Monoclinic Mn2VO5 from first principles

The starting structure is that of V3O5 (C2/c), with the V on one of its sites replaced by Mn.

VASP relaxed the atoms and the lattice in PBE+U, with PBE PAW potentials (O, V_pv, Mn_pv), a 520 eV cutoff, Gaussian smearing of 0.05 eV, U = 3.25 eV on V d, U = 3.9 eV on Mn d and 5×5×4 k-points along the computed cell's own vectors. r2SCAN was run once at that geometry, with no U, from the same starting spins. The spins are collinear and spin–orbit coupling is left out, so no moment has an orbital part. An atom's moment is the part within a sphere round it, so the atoms' moments needn't add up to the cell's. In a test, such moments on V to Ni lay typically 0.2 to 0.4 μB from measured ordered moments. In a test, a search of spin orders like the one below ended with antiparallel spins for three in four known antiferromagnets, and with parallel ones for seven in eight ferromagnets.

Computing times, on virtual CPUs of a shared Intel Xeon server
Method | k-points | Work | Runs | Total CPU time
PBE+U (VASP) | 5×5×4 | 1 cell of 16 atoms, relaxed | 5 | 4 h
r2SCAN (VASP) | 5×5×4 | 1 cell of 16 atoms, fixed geometry | 1 | 39 min
A total includes any relaxation, mostly from another method's geometry, and further runs for band edges, spin states, other properties or references, whose cells and meshes can differ.

A machine-learned potential finds that the relaxed structure, once disturbed, distorts and gains about 10 meV per atom or more. The PBE+U formation energy is against the pure elements, each relaxed by the same method but with no U on V or Mn. It includes the fitted corrections of Wang et al. (2021) that the Materials Project uses: −0.687 eV for each O, −1.700 eV for each V and −1.668 eV for each Mn. In a test on known compounds, such values lay typically 0.05 eV per atom from measured enthalpies, and over 0.18 in one case of ten. It doesn't show whether the crystal is stable against other compounds.

The crystal is monoclinic, C2/c (No. 15), with a = 10.059 Å, b = 5.226 Å, c = 7.286 Å, β = 113.6°. These and the sites are of the conventional cell, and the computed one has 16 atoms.

Element | Site | Position | Spin moment in PBE+U (μB) | Spin moment in r2SCAN (μB)
O | 8f | 0.3119, 0.1307, 0.3501 | −0.08 | −0.06
O | 8f | 0.4292, 0.3335, 0.0569 | −0.08 | −0.04
O | 4e | 0, 0.3152, 1/4 | −0.04 | −0.01
V | 4b | 0, 1/2, 0 | 1.17 | 1.22
Mn | 8f | 0.1266, 0.0181, 0.7141 | 3.97 | 3.84

Net spin moment of the 16-atom cell: PBE+U gives 18.00 μB, r2SCAN gives 17.99 μB
Formation energy: PBE+U gives −2.124 eV/atom
Volume: PBE+U gives 10.97 Å³ per atom

In PBE+U the state given has parallel spins, and a gap at the computed k-points. Its spins started with sizes of 3 μB on V and 5 μB on Mn. The crystal was first relaxed from a start with parallel spins, and two other patterns of signs were then tried at that geometry. The first state is the one given. The nearest other had antiparallel spins that cancel, and lay 23 meV per atom of Mn or V above it. An order that wasn't tried may lie lower. The relaxation kept the symmetry of the atoms and their starting spins. Any distortions of under 0.02 Å were then averaged out.